Magnetic moments of Cd2InFeO5 (P63/mmc)

The starting structure is that of Zn2InGaO5 (P63/mmc), with Ga replaced by Fe, and Zn replaced by Cd.

VASP relaxed the atoms and the lattice in PBE+U, with PBE PAW potentials (O, Fe_pv, Cd, In_d), a 520 eV cutoff, Gaussian smearing of 0.05 eV, U = 5.3 eV on Fe d and 8×8×1 k-points along the computed cell's own vectors. r2SCAN was run once at that geometry, with no U, from the same starting spins. The spins are collinear and spin–orbit coupling is left out, so no moment has an orbital part. An atom's moment is the part within a sphere round it, so the atoms' moments needn't add up to the cell's. In a test, such moments on V to Ni lay typically 0.2 to 0.4 μB from measured ordered moments. In a test, a search of spin orders like the one below ended with antiparallel spins for three in four known antiferromagnets, and with parallel ones for seven in eight ferromagnets.

Computing times, on virtual CPUs of a shared server
Method | k-points | Work | Runs | Total CPU time
PBE+U (VASP) | 8×8×1 | 1 cell of 18 atoms, relaxed | 3 | 27 min
r2SCAN (VASP) | 8×8×1 | 1 cell of 18 atoms, fixed geometry | 1 | 27 min
A total includes any relaxation, mostly from another method's geometry, and further runs for band edges, spin states, other properties or references, whose cells and meshes can differ.

The PBE+U formation energy is against the pure elements, each relaxed by the same method but with no U on Fe. It includes the fitted corrections of Wang et al. (2021) that the Materials Project uses: −0.687 eV for each O and −2.256 eV for each Fe. In a test on known compounds, such values lay typically 0.05 eV per atom from measured enthalpies, and over 0.18 in one case of ten. It doesn't show whether the crystal is stable against other compounds.

The crystal is hexagonal, P63/mmc (No. 194), with a = 3.486 Å, c = 24.494 Å. These and the sites are of the conventional cell, and the computed one has 18 atoms.

Element | Site | Position | Spin moment in PBE+U (μB) | Spin moment in r2SCAN (μB)
O | 4f | 2/3, 1/3, 0.0424 | 0.01 | 0.01
O | 4e | 0, 0, 0.1682 | 0.10 | 0.12
O | 2d | 2/3, 1/3, 1/4 | 0.26 | 0.37
Fe | 2b | 0, 0, 1/4 | 4.32 | 4.13
Cd | 4f | 2/3, 1/3, 0.1333 | 0.02 | 0.02
In | 2a | 0, 0, 0 | 0.00 | 0.00

Net spin moment of the 18-atom cell: PBE+U gives 10.01 μB, r2SCAN gives 9.97 μB
Formation energy: PBE+U gives −1.585 eV/atom
Volume: PBE+U gives 14.32 Å³ per atom

In PBE+U the state given has parallel spins, and a gap at the computed k-points. Its spins started with sizes of 5 μB on Fe. The crystal was first relaxed from a start with parallel spins, and one other pattern of signs was then tried at that geometry. The first state is the one given. The other had antiparallel spins that cancel, and lay within 1 meV per atom of Fe of it, above or below. So small a difference leaves the true order open. The relaxation kept the symmetry of the atoms and their starting spins. Any distortions of under 0.02 Å were then averaged out.